Relaxed structures: B3P2Sb

In B3P2Sb, one B atom in 27 (next to 3 P and 1 Sb) was replaced by Ga or Ge. All runs used one cell of 54 atoms, in which the atoms and the lattice relaxed.

B3P2Sb (Imm2), relaxed in r2SCAN+rVV10:
{"group": "Imm2", "cell": {"a": 3.355, "b": 10.08, "c": 4.774}, "sites": [["B", "2a", 0, 0, 0.9506], ["B", "4d", 0, 0.3169, 0.023], ["P", "4d", 0, 0.1697, 0.7529], ["Sb", "2b", 0, 0.5, 0.7477]]}

B3P2Sb (Imm2), relaxed in HSE06:
{"group": "Imm2", "cell": {"a": 3.35, "b": 10.063, "c": 4.765}, "sites": [["B", "2a", 0, 0, 0.0489], ["B", "4d", 0, 0.3171, 0.9772], ["P", "4d", 0, 0.1697, 0.2473], ["Sb", "2b", 0, 0.5, 0.2522]]}

Ga substituting for B (next to 3 P and 1 Sb) in B3P2Sb (Imm2), 1 in 27, relaxed in r2SCAN:
54
Lattice="-10.1698 0 0 0 10.1652 -0.0068 -5.0849 -5.0777 -7.2226" pbc="T T T"
B -11.865 5.091 -6.994
B -8.491 5.093 -6.975
B -5.069 5.093 -6.975
P -8.48 -3.366 -6.041
P -5.079 -3.366 -6.041
P -11.865 -3.345 -6.036
Sb -11.865 0.001 -6
Sb -8.475 0.006 -6.016
Sb -5.085 0.006 -6.016
P -11.865 3.367 -6.035
P -8.475 3.361 -6.032
P -5.085 3.361 -6.032
B -13.592 -3.222 -4.953
B -10.137 -3.222 -4.953
B -6.78 -3.226 -4.928
B -13.559 3.234 -4.922
B -10.17 3.234 -4.922
B -6.78 3.225 -4.924
B -10.141 0.028 -4.611
B -6.78 0.002 -4.587
B -3.419 0.028 -4.611
P -9.984 -1.703 -3.734
P -3.576 -1.703 -3.734
P -6.78 -1.725 -3.626
P -10.165 1.732 -3.628
P -6.78 1.725 -3.629
P -3.394 1.732 -3.628
Sb -10.171 5.095 -3.595
Sb -6.78 5.084 -3.602
Sb -3.389 5.095 -3.595
B -11.865 1.881 -2.522
B -8.472 1.861 -2.518
B -5.088 1.861 -2.518
Ga -11.865 8.309 -2.544
B -8.421 8.307 -2.534
B -5.138 8.307 -2.534
B -1.695 5.042 -2.157
B -8.473 5.083 -2.176
B -5.087 5.083 -2.176
Sb -8.475 -0.001 -1.193
Sb -5.084 -0.001 -1.193
P -1.695 3.345 -1.23
P -8.474 3.358 -1.222
P -5.086 3.358 -1.222
P -8.472 6.806 -1.224
P -5.088 6.806 -1.224
Sb -1.695 0.137 -1.095
P -1.695 6.653 -1.082
B -10.169 3.215 -0.116
B -6.78 3.226 -0.113
B -3.391 3.215 -0.116
B -10.154 6.922 -0.082
B -6.78 6.941 -0.107
B -3.406 6.922 -0.082

Ga substituting for B (next to 3 P and 1 Sb) in B3P2Sb (Imm2), 1 in 27, relaxed in PBEsol:
54
Lattice="-10.1215 0 0 0 10.1205 -0.0073 -5.0608 -5.0551 -7.1896" pbc="T T T"
B -11.808 5.07 -6.958
B -8.452 5.068 -6.94
B -5.044 5.068 -6.94
P -8.439 -3.351 -6.013
P -5.056 -3.351 -6.013
P -11.808 -3.328 -6.006
Sb -11.808 0.001 -5.974
Sb -8.434 0.005 -5.993
Sb -5.061 0.005 -5.993
P -8.435 3.345 -6.002
P -5.06 3.345 -6.002
P -11.808 3.352 -6.005
B -13.526 -3.207 -4.934
B -10.091 -3.207 -4.934
B -6.748 -3.21 -4.909
B -13.494 3.22 -4.902
B -10.123 3.22 -4.902
B -6.748 3.209 -4.904
B -10.093 0.03 -4.586
B -6.748 0.002 -4.562
B -3.402 0.03 -4.586
P -9.929 -1.694 -3.719
P -3.567 -1.694 -3.719
P -6.748 -1.719 -3.609
P -10.117 1.727 -3.609
P -6.748 1.718 -3.611
P -3.378 1.727 -3.609
Sb -10.123 5.075 -3.581
Sb -6.748 5.062 -3.588
Sb -3.372 5.075 -3.581
B -11.808 1.874 -2.516
B -8.432 1.855 -2.51
B -5.063 1.855 -2.51
Ga -11.808 8.266 -2.539
B -8.38 8.268 -2.522
B -5.116 8.268 -2.522
B -8.433 5.061 -2.162
B -5.062 5.061 -2.162
B -1.687 5.02 -2.144
Sb -8.435 -0.001 -1.19
Sb -5.06 -0.001 -1.19
P -8.434 3.343 -1.215
P -5.062 3.343 -1.215
P -1.687 3.328 -1.223
P -8.432 6.777 -1.216
P -5.064 6.777 -1.216
Sb -1.687 0.14 -1.091
P -1.687 6.621 -1.069
B -10.121 3.198 -0.119
B -6.748 3.21 -0.115
B -3.374 3.198 -0.119
B -10.103 6.896 -0.084
B -6.748 6.913 -0.108
B -3.392 6.896 -0.084

Ga substituting for B (next to 3 P and 1 Sb) in B3P2Sb (Imm2), 1 in 27, relaxed in r2SCAN+rVV10:
54
Lattice="-10.1498 0 0 0 10.1473 -0.0068 -5.0749 -5.0688 -7.2097" pbc="T T T"
B -11.841 5.082 -6.981
B -8.474 5.083 -6.962
B -5.059 5.083 -6.962
P -8.464 -3.361 -6.03
P -5.069 -3.361 -6.03
P -11.841 -3.339 -6.025
Sb -11.841 0.001 -5.99
Sb -8.458 0.006 -6.007
Sb -5.075 0.006 -6.007
P -11.841 3.361 -6.024
P -8.458 3.355 -6.021
P -5.075 3.355 -6.021
B -13.565 -3.217 -4.945
B -10.118 -3.217 -4.945
B -6.767 -3.22 -4.92
B -13.532 3.229 -4.914
B -10.151 3.229 -4.914
B -6.767 3.219 -4.916
B -10.121 0.028 -4.602
B -6.767 0.002 -4.578
B -3.412 0.028 -4.602
P -9.964 -1.7 -3.727
P -3.569 -1.7 -3.727
P -6.767 -1.722 -3.619
P -10.146 1.729 -3.621
P -6.767 1.721 -3.623
P -3.387 1.729 -3.621
Sb -10.151 5.087 -3.589
Sb -6.767 5.075 -3.596
Sb -3.382 5.087 -3.589
B -11.841 1.878 -2.518
B -8.456 1.858 -2.514
B -5.077 1.858 -2.514
Ga -11.841 8.294 -2.54
B -8.405 8.292 -2.529
B -5.128 8.292 -2.529
B -1.692 5.034 -2.153
B -8.456 5.074 -2.171
B -5.077 5.074 -2.171
Sb -8.459 -0.001 -1.191
Sb -5.074 -0.001 -1.191
P -1.692 3.339 -1.228
P -8.457 3.352 -1.22
P -5.076 3.352 -1.22
P -8.455 6.794 -1.222
P -5.078 6.794 -1.222
Sb -1.692 0.136 -1.094
P -1.692 6.642 -1.079
B -10.149 3.209 -0.116
B -6.767 3.22 -0.113
B -3.384 3.209 -0.116
B -10.133 6.911 -0.083
B -6.767 6.93 -0.107
B -3.4 6.911 -0.083

Ga substituting for B (next to 3 P and 1 Sb) in B3P2Sb (Imm2), 1 in 27, relaxed in HSE06:
54
Lattice="-10.1364 0 0 0 10.1316 -0.0073 -5.0682 -5.0607 -7.1976" pbc="T T T"
B -11.826 5.075 -6.972
B -8.464 5.076 -6.953
B -5.051 5.076 -6.953
P -8.452 -3.355 -6.019
P -5.063 -3.355 -6.019
P -11.826 -3.333 -6.014
Sb -11.826 0.001 -5.98
Sb -8.447 0.006 -5.997
Sb -5.068 0.006 -5.997
P -8.447 3.35 -6.01
P -5.068 3.35 -6.01
P -11.826 3.356 -6.013
B -13.547 -3.214 -4.937
B -10.105 -3.214 -4.937
B -6.758 -3.218 -4.911
B -13.515 3.226 -4.905
B -10.137 3.226 -4.905
B -6.758 3.216 -4.907
B -10.107 0.029 -4.598
B -6.758 0.002 -4.573
B -3.408 0.029 -4.598
P -9.945 -1.697 -3.723
P -3.57 -1.697 -3.723
P -6.758 -1.72 -3.613
P -10.132 1.727 -3.614
P -6.758 1.719 -3.616
P -3.383 1.727 -3.614
Sb -10.137 5.08 -3.583
Sb -6.758 5.067 -3.59
Sb -3.378 5.08 -3.583
B -11.826 1.874 -2.515
B -8.444 1.853 -2.51
B -5.071 1.853 -2.51
Ga -11.826 8.282 -2.537
B -8.392 8.281 -2.524
B -5.123 8.281 -2.524
B -1.689 5.026 -2.152
B -8.445 5.066 -2.171
B -5.07 5.066 -2.171
Sb -8.448 -0.001 -1.19
Sb -5.068 -0.001 -1.19
P -8.446 3.347 -1.217
P -5.069 3.347 -1.217
P -1.689 3.333 -1.225
P -8.444 6.784 -1.219
P -5.071 6.784 -1.219
Sb -1.689 0.143 -1.088
P -1.689 6.628 -1.073
B -10.136 3.206 -0.116
B -6.758 3.217 -0.112
B -3.38 3.206 -0.116
B -10.119 6.898 -0.081
B -6.758 6.916 -0.106
B -3.396 6.898 -0.081

Ge substituting for B (next to 3 P and 1 Sb) in B3P2Sb (Imm2), 1 in 27, relaxed in r2SCAN:
54
Lattice="-10.1855 0 0 0 10.1539 -0.0122 -5.0927 -5.0683 -7.2033" pbc="T T T"
B -11.883 5.088 -6.977
B -8.514 5.081 -6.959
B -5.067 5.081 -6.959
P -8.489 -3.355 -6.023
P -5.091 -3.355 -6.023
P -11.883 -3.337 -6.018
Sb -11.883 0.003 -5.991
Sb -8.482 0.002 -6.004
Sb -5.098 0.002 -6.004
P -11.883 3.366 -6.022
P -8.489 3.358 -6.013
P -5.092 3.358 -6.013
B -13.607 -3.222 -4.943
B -10.159 -3.222 -4.943
B -6.79 -3.221 -4.919
B -13.578 3.232 -4.915
B -10.188 3.232 -4.915
B -6.79 3.222 -4.916
B -10.162 0.033 -4.598
B -6.79 0.006 -4.573
B -3.418 0.033 -4.598
P -9.975 -1.695 -3.738
P -3.605 -1.695 -3.738
P -6.79 -1.722 -3.622
P -10.177 1.735 -3.62
P -6.79 1.727 -3.62
P -3.404 1.735 -3.62
Sb -10.184 5.091 -3.589
Sb -6.79 5.08 -3.595
Sb -3.396 5.091 -3.589
B -11.883 1.883 -2.533
B -8.484 1.863 -2.516
B -5.097 1.863 -2.516
Ge -11.883 8.298 -2.542
B -8.433 8.299 -2.527
B -5.148 8.299 -2.527
B -1.698 5.04 -2.162
B -8.485 5.078 -2.173
B -5.096 5.078 -2.173
Sb -8.483 0.004 -1.19
Sb -5.098 0.004 -1.19
P -1.698 3.343 -1.225
P -8.485 3.355 -1.221
P -5.095 3.355 -1.221
P -8.481 6.798 -1.224
P -5.1 6.798 -1.224
Sb -1.698 0.167 -1.072
P -1.698 6.631 -1.058
B -10.183 3.208 -0.123
B -6.79 3.22 -0.117
B -3.398 3.208 -0.123
B -10.163 6.922 -0.089
B -6.79 6.936 -0.112
B -3.418 6.922 -0.089

Ge substituting for B (next to 3 P and 1 Sb) in B3P2Sb (Imm2), 1 in 27, relaxed in PBEsol:
54
Lattice="-10.1403 0 0 0 10.1099 -0.0142 -5.0701 -5.0449 -7.1688" pbc="T T T"
B -11.83 5.068 -6.94
B -8.477 5.058 -6.924
B -5.043 5.058 -6.924
P -11.83 -3.319 -5.987
P -8.451 -3.34 -5.994
P -5.069 -3.34 -5.994
Sb -11.83 0.004 -5.965
Sb -8.444 0.002 -5.98
Sb -5.077 0.002 -5.98
P -8.451 3.343 -5.983
P -5.069 3.343 -5.983
P -11.83 3.353 -5.991
B -13.545 -3.206 -4.923
B -10.116 -3.206 -4.923
B -6.76 -3.205 -4.9
B -13.518 3.219 -4.895
B -10.143 3.219 -4.895
B -6.76 3.207 -4.896
B -10.117 0.037 -4.572
B -3.403 0.037 -4.572
B -6.76 0.006 -4.547
P -9.92 -1.686 -3.725
P -3.6 -1.686 -3.725
P -6.76 -1.715 -3.604
P -10.132 1.731 -3.602
P -6.76 1.721 -3.602
P -3.388 1.731 -3.602
Sb -10.14 5.073 -3.575
Sb -6.76 5.06 -3.582
Sb -3.381 5.073 -3.575
B -11.83 1.877 -2.527
B -8.446 1.857 -2.508
B -5.074 1.857 -2.508
Ge -11.83 8.253 -2.54
B -8.393 8.261 -2.515
B -5.127 8.261 -2.515
B -8.447 5.056 -2.158
B -5.073 5.056 -2.158
B -1.69 5.018 -2.148
Sb -8.445 0.004 -1.187
Sb -5.075 0.004 -1.187
P -8.448 3.34 -1.214
P -5.073 3.34 -1.214
P -1.69 3.326 -1.218
P -8.443 6.77 -1.216
P -5.077 6.77 -1.216
Sb -1.69 0.169 -1.069
P -1.69 6.597 -1.043
B -10.138 3.19 -0.127
B -6.76 3.205 -0.12
B -3.382 3.19 -0.127
B -10.115 6.896 -0.091
B -6.76 6.908 -0.114
B -3.405 6.896 -0.091

Ge substituting for B (next to 3 P and 1 Sb) in B3P2Sb (Imm2), 1 in 27, relaxed in r2SCAN+rVV10:
54
Lattice="-10.1617 0 0 0 10.1372 -0.0135 -5.0808 -5.059 -7.1922" pbc="T T T"
B -11.855 5.08 -6.966
B -8.494 5.073 -6.949
B -5.055 5.073 -6.949
P -11.855 -3.331 -6.009
P -8.47 -3.349 -6.014
P -5.079 -3.349 -6.014
Sb -11.855 0.004 -5.984
Sb -8.463 0.003 -5.996
Sb -5.086 0.003 -5.996
P -11.855 3.361 -6.013
P -8.469 3.353 -6.005
P -5.08 3.353 -6.005
B -13.574 -3.216 -4.936
B -10.137 -3.216 -4.936
B -6.774 -3.215 -4.912
B -13.546 3.227 -4.909
B -10.164 3.227 -4.909
B -6.774 3.217 -4.909
B -10.139 0.034 -4.59
B -6.774 0.006 -4.565
B -3.409 0.034 -4.59
P -9.953 -1.691 -3.733
P -3.596 -1.691 -3.733
P -6.774 -1.719 -3.616
P -10.154 1.733 -3.615
P -6.774 1.724 -3.615
P -3.395 1.733 -3.615
Sb -10.161 5.084 -3.586
Sb -6.774 5.072 -3.592
Sb -3.388 5.084 -3.586
B -11.855 1.881 -2.531
B -8.464 1.861 -2.513
B -5.085 1.861 -2.513
Ge -11.855 8.283 -2.539
B -8.414 8.285 -2.524
B -5.135 8.285 -2.524
B -1.694 5.031 -2.158
B -8.465 5.07 -2.169
B -5.084 5.07 -2.169
Sb -8.463 0.004 -1.19
Sb -5.086 0.004 -1.19
P -8.466 3.35 -1.22
P -5.083 3.35 -1.22
P -1.694 3.338 -1.223
P -8.462 6.787 -1.223
P -5.087 6.787 -1.223
Sb -1.694 0.167 -1.072
P -1.694 6.619 -1.056
B -10.159 3.202 -0.123
B -6.774 3.214 -0.118
B -3.39 3.202 -0.123
B -10.138 6.912 -0.089
B -6.774 6.925 -0.113
B -3.411 6.912 -0.089

Ge substituting for B (next to 3 P and 1 Sb) in B3P2Sb (Imm2), 1 in 27, relaxed in HSE06:
54
Lattice="-10.139 0 0 0 10.1245 -0.019 -5.0695 -5.0487 -7.1787" pbc="T T T"
B -11.829 5.077 -6.961
B -8.475 5.07 -6.943
B -5.043 5.07 -6.943
P -11.829 -3.323 -5.999
P -8.451 -3.342 -6.002
P -5.068 -3.342 -6.002
Sb -11.829 0.009 -5.977
Sb -8.443 0.006 -5.988
Sb -5.075 0.006 -5.988
P -11.829 3.361 -6.005
P -8.45 3.352 -5.997
P -5.069 3.352 -5.997
B -13.543 -3.211 -4.926
B -10.114 -3.211 -4.926
B -6.759 -3.211 -4.901
B -13.516 3.228 -4.902
B -10.141 3.228 -4.902
B -6.759 3.216 -4.903
B -10.118 0.037 -4.586
B -6.759 0.007 -4.559
B -3.401 0.037 -4.586
P -9.928 -1.686 -3.73
P -3.591 -1.686 -3.73
P -6.759 -1.715 -3.609
P -10.131 1.733 -3.61
P -6.759 1.724 -3.61
P -3.388 1.733 -3.61
Sb -10.14 5.081 -3.584
Sb -6.759 5.068 -3.59
Sb -3.379 5.081 -3.584
B -11.829 1.879 -2.527
B -8.445 1.857 -2.51
B -5.074 1.857 -2.51
Ge -11.829 8.271 -2.537
B -8.395 8.277 -2.523
B -5.124 8.277 -2.523
B -1.69 5.024 -2.157
B -8.447 5.064 -2.171
B -5.072 5.064 -2.171
Sb -8.445 0.005 -1.19
Sb -5.073 0.005 -1.19
P -8.447 3.347 -1.22
P -5.072 3.347 -1.22
P -1.69 3.335 -1.222
P -8.443 6.78 -1.224
P -5.075 6.78 -1.224
Sb -1.69 0.172 -1.07
P -1.69 6.605 -1.052
B -10.137 3.199 -0.124
B -6.759 3.213 -0.119
B -3.382 3.199 -0.124
B -10.114 6.901 -0.091
B -6.759 6.914 -0.116
B -3.405 6.901 -0.091
